Relaxed structures: MoReS2Te2

Biaxial strain was applied to MoReS2Te2 in the (0001) plane. Positive strain is tensile. The atoms and the rest of the lattice relaxed, so that the only stress is the imposed one.

MoReS2Te2 (P3m1), -1.5% biaxial strain in the (0001) plane, relaxed in PBE+D3(BJ) (VASP):
{"group": "P3m1", "cell": {"a": 3.235, "c": 12.991}, "sites": [["Mo", "1a", 0, 0, 0.2376], ["Re", "1c", "2/3", "1/3", 0.7344], ["S", "1a", 0, 0, 0.6237], ["S", "1c", "2/3", "1/3", 0.122], ["Te", "1a", 0, 0, 0.8937], ["Te", "1c", "2/3", "1/3", 0.3885]]}

MoReS2Te2 (P3m1), -3% biaxial strain in the (0001) plane, relaxed in PBE+D3(BJ) (VASP):
{"group": "P3m1", "cell": {"a": 3.185, "c": 13.135}, "sites": [["Mo", "1a", 0, 0, 0.2381], ["Re", "1c", "2/3", "1/3", 0.7339], ["S", "1a", 0, 0, 0.6223], ["S", "1c", "2/3", "1/3", 0.1223], ["Te", "1a", 0, 0, 0.8945], ["Te", "1c", "2/3", "1/3", 0.389]]}

MoReS2Te2 (P3m1), -4.5% biaxial strain in the (0001) plane, relaxed in PBE+D3(BJ) (VASP):
{"group": "P3m1", "cell": {"a": 3.136, "c": 13.265}, "sites": [["Mo", "1a", 0, 0, 0.2384], ["Re", "1c", "2/3", "1/3", 0.7335], ["S", "1a", 0, 0, 0.621], ["S", "1c", "2/3", "1/3", 0.1225], ["Te", "1a", 0, 0, 0.8949], ["Te", "1c", "2/3", "1/3", 0.3896]]}

MoReS2Te2 (P3m1), -4.5% biaxial strain in the (0001) plane, other dimensions held, relaxed in PBE+D3(BJ) (VASP):
{"group": "P3m1", "cell": {"a": 3.136, "c": 12.861}, "sites": [["Mo", "1a", 0, 0, 0.2382], ["Re", "1c", "2/3", "1/3", 0.7333], ["S", "1a", 0, 0, 0.6178], ["S", "1c", "2/3", "1/3", 0.1192], ["Te", "1a", 0, 0, 0.8981], ["Te", "1c", "2/3", "1/3", 0.3934]]}
